Relaxed structures: Li2AgSn

In Li2AgSn, every Sn atom was replaced by Al, Au, Tl or Bi. Each began in the structure of Li2AgSn, and the atoms and the lattice relaxed within its symmetry.

Li2AgAl (Fm-3m), relaxed in PBE (VASP):
{"group": "Fm-3m", "cell": {"a": 6.269}, "sites": [["Ag", "4a", 0, 0, 0], ["Al", "4b", 0, 0, 0.5], ["Li", "8c", 0.25, 0.25, 0.25]]}

Li2AgAu (Fm-3m), relaxed in PBE (VASP):
{"group": "Fm-3m", "cell": {"a": 6.283}, "sites": [["Ag", "4a", 0, 0, 0], ["Au", "4b", 0, 0, 0.5], ["Li", "8c", 0.25, 0.25, 0.25]]}

Li2AgTl (Fm-3m), relaxed in PBE (VASP):
{"group": "Fm-3m", "cell": {"a": 6.612}, "sites": [["Ag", "4a", 0, 0, 0], ["Li", "8c", 0.25, 0.25, 0.25], ["Tl", "4b", 0, 0, 0.5]]}

Li2AgBi (Fm-3m), unstable to distortion according to a learned potential, relaxed in PBE (VASP):
{"group": "Fm-3m", "cell": {"a": 6.723}, "sites": [["Ag", "4a", 0, 0, 0], ["Bi", "4b", 0, 0, 0.5], ["Li", "8c", 0.25, 0.25, 0.25]]}

Li2AgTl (Fm-3m), held on the lattice of Li2AgSn, relaxed in PBE (VASP):
{"group": "Fm-3m", "cell": {"a": 6.529}, "sites": [["Ag", "4a", 0, 0, 0], ["Li", "8c", 0.25, 0.25, 0.25], ["Tl", "4b", 0, 0, 0.5]]}
